Computed properties of NaScBi2As2 (Pmm2)

This crystal was derived from NaScSb4 (Pm; itself made from CaSb2 by substitution) by replacing 50% of the Sb by Bi in an ordered pattern, then replacing Sb by As.

How was it computed?
The geometry is from PBE (VASP, 450 eV cutoff) under symmetry constraints. Values from the machine-learned potential PET-OMat-S, r2SCAN (our DFT code) and PBEsol (our DFT code) follow a separate relaxation.

Computing times, on virtual CPUs of a shared Intel Xeon (Granite Rapids) server
Method | k-points | One run
PBE (VASP) | 9×9×5 | not given
PBEsol (our DFT code) | 9×9×5 | 2.1 min on 1 CPU
r2SCAN (our DFT code) | 9×9×5 | 2.5 min on 1 CPU
PET-OMat-S | n/a | under 1 s on 1 CPU
One run is the wall time to compute the 6-atom cell from scratch, at fixed geometry with those k-points, plus any analysis of its bands, orbitals and charges, which differs between methods.

An atom moved by 0.9 Å as the cell relaxed, so its bonds may not be those that it was built with. The cell's proportions changed by 43% as it relaxed. The density of states is a broadened average over interpolated bands, and can be 20% or more from the value at the Fermi level itself.

Where are the atoms?
The crystal is orthorhombic (Pmm2). Its primitive cell in POSCAR format:
NaScBi2As2
1.0
4.1263 0 0.3716
0 3.8579 0
-0.8867 0 9.8452
Na Sc Bi As
1 1 2 2
Direct
0.4167 0.5 0.7579
0.4167 0 0.2773
0.9167 0 0.996
0.9167 0 0.5615
0.4167 0.5 0.068
0.9167 0.5 0.3393

What does the calculation predict?
Property | PBE | PET-OMat-S | r2SCAN | PBEsol
Formation energy (eV/atom) | −0.391 | −0.385 | −0.458 | −0.417
Volume per atom (Å³) | 26.33 | 26.15 | 25.85 | 25.11
Bulk modulus (GPa) | n/a | 34 | n/a | n/a
Density of states at E_F (states/eV per atom) | 0.43 | n/a | 0.36 | 0.42

It has no band gap in PBE, and the states at the Fermi level are mainly Bi p, Sc d and As p.

What is known of its stability?
At 0 K, PET-OMat-S finds no imaginary vibration in a supercell of 24 atoms.